Computed properties of W3Co3Ge2Si (P-62m)

This crystal was modelled from Ti3Co3Ge2Si (P-62m; itself made from TiCoGe by substitution) by replacing Ti by W.

We optimised the atoms and lattice with plane-wave PBEsol in VASP, keeping the symmetry. We then ran r2SCAN (GPAW) on the result. For comparison we relaxed it with the machine-learned potential PET-OMat-S.

Computing times, on virtual CPUs of a shared Intel Xeon server
Method | k-points | One run
PBEsol (VASP) | 6×6×8 | not given
r2SCAN (GPAW) | 6×6×8 | 3.6 min on 8 CPUs
PET-OMat-S | n/a | under 1 s on 1 CPU
One run is the wall time to compute the 9-atom cell from scratch, at fixed geometry with those k-points, plus any analysis of its bands, orbitals and charges, which differs between methods.

The spins were started parallel, and another order may lie lower.

The crystal is hexagonal (P-62m). Its primitive cell in JSON:
{"lattice_angstrom": [[2.9914, -5.1812, 0.0], [2.9914, 5.1812, 0.0], [0.0, 0.0, 3.7408]], "species": ["Si", "W", "W", "W", "Co", "Co", "Co", "Ge", "Ge"], "fractional": [[0.0, 0.0, 0.5], [0.5832, 0.0, 0.5], [0.4168, 0.4168, 0.5], [0.0, 0.5832, 0.5], [0.2399, 0.0, 0.0], [0.7601, 0.7601, 0.0], [0.0, 0.2399, 0.0], [0.3333, 0.6667, 0.0], [0.6667, 0.3333, 0.0]]}

Property | Method and value
Formation energy (eV/atom) | PBEsol gives −0.122, PET-OMat-S gives −0.065
Spin moment per atom (μB) | PBEsol gives 0.24, r2SCAN gives 0.47
Volume per atom (Å³) | PBEsol gives 12.88, PET-OMat-S gives 13.23
Bulk modulus (GPa) | PET-OMat-S gives 235

It has no band gap in PBEsol, and the states at the Fermi level are mainly Co d and W d. All-electron LDA in the program FLEUR disagrees on the spin moment per atom, giving 0.00 μB. LDA in the program GPAW disagrees on the spin moment per atom, giving 0.03 μB.

At 0 K, PET-OMat-S finds no imaginary vibration in a supercell of 72 atoms.